SmFe9Cd2 (P4/mbm)

The starting structure is that of EuNi9In2 (P4/mbm), with Eu replaced by Sm, Ni replaced by Fe, and In replaced by Cd.

VASP relaxed the atoms and the lattice in PBE, with PBE PAW potentials (Fe_pv, Cd, Sm_3), a 520 eV cutoff, Gaussian smearing of 0.1 eV and 3×3×5 k-points along the computed cell's own vectors. The spins are collinear and spin–orbit coupling is left out, so no moment has an orbital part. An atom's moment is the part within a sphere round it, so the atoms' moments needn't add up to the cell's. In a test, such moments on V to Ni lay typically 0.2 to 0.4 μB from measured ordered moments.

Computing times, on virtual CPUs of a shared server
Method | k-points | Work | Runs | Total CPU time
PBE (VASP) | 3×3×5 | 1 cell of 24 atoms, relaxed | 3 | 2.6 h
A total includes any relaxation, mostly from another method's geometry, and further runs for band edges, spin states, other properties or references, whose cells and meshes can differ.

The 4f electrons of Sm are frozen in the core, as in Sm³⁺, so no computed moment includes theirs. By Hund's rules the free ion has 0.71 μB, from spin and orbit together, and a crystal's field can lower that. The PBE formation energy is against the pure elements, each relaxed by the same method, and has no fitted corrections. In a test on known compounds, such values lay typically 0.05 eV per atom from measured enthalpies, and over 0.18 in one case of ten.

The crystal is tetragonal (P4/mbm). Its 24-atom cell in POSCAR format:
SmFe9Cd2
1.0
8.421 0 0
0 8.421 0
0 0 5.0297
Fe Cd Sm
18 4 2
Direct
0.1777 0.6777 0.7427
0.8223 0.3223 0.7427
0.3223 0.1777 0.7427
0.6777 0.8223 0.7427
0.8223 0.3223 0.2573
0.1777 0.6777 0.2573
0.6777 0.8223 0.2573
0.3223 0.1777 0.2573
0.7113 0.5653 0.5
0.2887 0.4347 0.5
0.7887 0.0653 0.5
0.2113 0.9347 0.5
0.5653 0.2887 0.5
0.4347 0.7113 0.5
0.0653 0.2113 0.5
0.9347 0.7887 0.5
0 0.5 0.5
0.5 0 0.5
0.6215 0.1215 0
0.3785 0.8785 0
0.8785 0.6215 0
0.1215 0.3785 0
0.5 0.5 0
0 0 0

Spin moments in μB, without the 4f electrons of Sm, in the same order of atoms:
PBE: 2.48 2.48 2.48 2.48 2.48 2.48 2.48 2.48 2.56 2.56 2.56 2.56 2.56 2.56 2.56 2.56 2.14 2.14 −0.06 −0.06 −0.06 −0.06 −0.27 −0.27

Property | Method and value
Net spin moment of the 24-atom cell, without the 4f electrons of Sm | PBE gives 42.92 μB
Formation energy | PBE gives 0.102 eV/atom
Volume | PBE gives 14.86 Å³ per atom

In PBE the state given has parallel spins, and no gap or one of under 0.1 eV. Its spins started with sizes of 3 μB on Fe. The crystal was relaxed from a start with parallel spins. No other order was tried, so the true one is left open. The relaxation kept the symmetry of the atoms and their starting spins. Any distortions of under 0.02 Å were then averaged out.

As the formation energy is positive, the crystal is unstable against its elements in this method.